Tetragonal NaBa2LaTi4O12 from first principles

This crystal was built from NaSr2LaTi4O12 (P-42m) by replacing Sr by Pb, then replacing Pb by Ba.

PBE: plane-wave DFT, gave the structure
PBE0: hybrid DFT, at the PBE geometry
SevenNet-0: machine-learned potential, relaxed for itself
r2SCAN: meta-GGA DFT, at the PBE geometry

Computing times, on virtual CPUs of a shared Intel Xeon (Granite Rapids) server
Method | k-points | One run
PBE | 4×4×3 | 46 s on 1 CPU
r2SCAN | 4×4×3 | 2.5 min on 2 CPUs
PBE0 | 2×2×2 | 3 min on 1 CPU
SevenNet-0 | n/a | 1 s on 1 CPU
One run is the wall time to compute the 20-atom cell from scratch, at fixed geometry with those k-points, plus any analysis of its bands, orbitals and charges, which differs between methods.

A machine-learned potential finds that this structure, once disturbed, distorts and gains at least 9 meV per atom.

data_NaBa2LaTi4O12
_symmetry_space_group_name_H-M 'P4/mmm'
_symmetry_Int_Tables_number 123
_cell_length_a 5.605
_cell_length_b 5.605
_cell_length_c 7.918
_cell_angle_alpha 90
_cell_angle_beta 90
_cell_angle_gamma 90
loop_
_atom_site_label
_atom_site_fract_x
_atom_site_fract_y
_atom_site_fract_z
O1 0.2443 0.2443 0.2392
O2 0 0.5 0
O3 0 0.5 0.5
Na1 0.5 0.5 0
Ti1 0 0.5 0.243
Ba1 0 0 0.5
Ba2 0.5 0.5 0.5
La1 0 0 0

Ti has 6 O at 1.92 to 2.04 Å.

At 0 K, PBE finds it unstable, with imaginary vibration at the zone centre (down to 181i cm⁻¹).

Band gap (eV): PBE gives 1.81, PBE0 gives 3.94, r2SCAN gives 2.16
Formation energy (eV/atom): PBE gives −3.046, SevenNet-0 gives −3.087
Volume per atom (Å³): PBE gives 12.44, SevenNet-0 gives 12.54
Highest TO phonon at Γ (cm⁻¹): PBE gives 784, SevenNet-0 gives 781

In PBE the gap is nearly direct; the valence edge is mainly O p; the conduction edge is mainly Ti d.